WVSi4 (Cmmm)

WVSi4 was built from WMoSi4 (Cmmm; itself made from WSi2 by substitution) by replacing Mo by V.

VASP relaxed the cell in PBE, with PBE PAW potentials (Si, V_sv, W_sv), a 500 eV cutoff, Gaussian smearing of 0.1 eV. A copy was also relaxed with the machine-learned potential PET-OMAD-S.

Computing times, on virtual CPUs of a shared server
Method | k-points | One run
PBE (VASP) | 10×10×8 | 2.9 min on 1 CPU
PET-OMAD-S | n/a | under 1 s on 1 CPU
One run is the wall time to compute the 6-atom cell from scratch, at fixed geometry with those k-points, plus any analysis of its bands, orbitals and charges, which differs between methods.

The density of states is a broadened average over interpolated bands, and can be 20% or more from the value at the Fermi level itself.

The crystal is orthorhombic, Cmmm (No. 65), with a = 4.514 Å, b = 7.841 Å, c = 4.510 Å. Its sites are Si 4i (0, 0.337, 0), 4j (0, 0.168, 1/2); V 2c (0, 1/2, 1/2); W 2a (0, 0, 0).

Method | Formation energy (eV/atom) | Volume per atom (Å³) | Bulk modulus (GPa) | Density of states at E_F (states/eV per atom)
PBE | −0.388 | 13.30 | n/a | 0.33
PET-OMAD-S | −0.497 | 12.98 | 196 | n/a

It has no band gap in PBE, and the states at the Fermi level are mainly V d and W d.

At 0 K, PET-OMAD-S finds no imaginary vibration in a supercell of 48 atoms.